Relaxed structures: CsKMg2P2

In CsKMg2P2, every P atom was replaced by As or Sb. Each began in the structure of CsKMg2P2, and the atoms and the lattice relaxed within its symmetry.

CsKMg2P2 (P4mm), relaxed in LDA (GPAW):
{"group": "P4mm", "cell": {"a": 4.392, "c": 7.924}, "sites": [["Cs", "1a", 0, 0, 0.0066], ["K", "1b", 0.5, 0.5, 0.2986], ["Mg", "2c", 0, 0.5, 0.6342], ["P", "1a", 0, 0, 0.4563], ["P", "1b", 0.5, 0.5, 0.8081]]}

CsKMg2P2 (P4mm), relaxed in vdW-DF2 (SIESTA):
{"group": "P4mm", "cell": {"a": 4.547, "c": 8.462}, "sites": [["Cs", "1a", 0, 0, 0.0058], ["K", "1b", 0.5, 0.5, 0.3075], ["Mg", "2c", 0, 0.5, 0.6329], ["P", "1a", 0, 0, 0.4598], ["P", "1b", 0.5, 0.5, 0.799]]}

CsKMg2As2 (P4mm), relaxed in vdW-DF2 (SIESTA):
{"group": "P4mm", "cell": {"a": 4.681, "c": 8.65}, "sites": [["As", "1a", 0, 0, 0.4537], ["As", "1b", 0.5, 0.5, 0.8057], ["Cs", "1a", 0, 0, 0.0047], ["K", "1b", 0.5, 0.5, 0.3075], ["Mg", "2c", 0, 0.5, 0.6332]]}

CsKMg2Sb2 (P4mm), relaxed in LDA (GPAW):
{"group": "P4mm", "cell": {"a": 4.766, "c": 8.468}, "sites": [["Cs", "1a", 0, 0, 0.9993], ["K", "1b", 0.5, 0.5, 0.3018], ["Mg", "2c", 0, 0.5, 0.6351], ["Sb", "1a", 0, 0, 0.4424], ["Sb", "1b", 0.5, 0.5, 0.8243]]}

CsKMg2Sb2 (P4mm), relaxed in vdW-DF2 (SIESTA):
{"group": "P4mm", "cell": {"a": 4.977, "c": 9.048}, "sites": [["Cs", "1a", 0, 0, 0.0024], ["K", "1b", 0.5, 0.5, 0.3053], ["Mg", "2c", 0, 0.5, 0.634], ["Sb", "1a", 0, 0, 0.4434], ["Sb", "1b", 0.5, 0.5, 0.8187]]}

CsKMg2As2 (P4mm), held on the lattice of CsKMg2P2, relaxed in r2SCAN (VASP):
{"group": "P4mm", "cell": {"a": 4.469, "c": 8.282}, "sites": [["As", "1a", 0, 0, 0.4524], ["As", "1b", 0.5, 0.5, 0.8107], ["Cs", "1a", 0, 0, 0.0097], ["K", "1b", 0.5, 0.5, 0.2973], ["Mg", "2c", 0, 0.5, 0.6339]]}

CsKMg2As2 (P4mm), held on the lattice of CsKMg2P2, relaxed in PBEsol (Quantum ESPRESSO):
{"group": "P4mm", "cell": {"a": 4.449, "c": 8.109}, "sites": [["As", "1a", 0, 0, 0.4482], ["As", "1b", 0.5, 0.5, 0.819], ["Cs", "1a", 0, 0, 0.0072], ["K", "1b", 0.5, 0.5, 0.2933], ["Mg", "2c", 0, 0.5, 0.6351]]}

CsKMg2As2 (P4mm), held on the lattice of CsKMg2P2, relaxed in LDA (GPAW):
{"group": "P4mm", "cell": {"a": 4.392, "c": 7.923}, "sites": [["As", "1a", 0, 0, 0.447], ["As", "1b", 0.5, 0.5, 0.8214], ["Cs", "1a", 0, 0, 0.01], ["K", "1b", 0.5, 0.5, 0.2892], ["Mg", "2c", 0, 0.5, 0.6352]]}

CsKMg2As2 (P4mm), held on the lattice of CsKMg2P2, relaxed in vdW-DF2 (SIESTA):
{"group": "P4mm", "cell": {"a": 4.547, "c": 8.462}, "sites": [["As", "1a", 0, 0, 0.449], ["As", "1b", 0.5, 0.5, 0.8131], ["Cs", "1a", 0, 0, 0.0107], ["K", "1b", 0.5, 0.5, 0.2974], ["Mg", "2c", 0, 0.5, 0.6338]]}
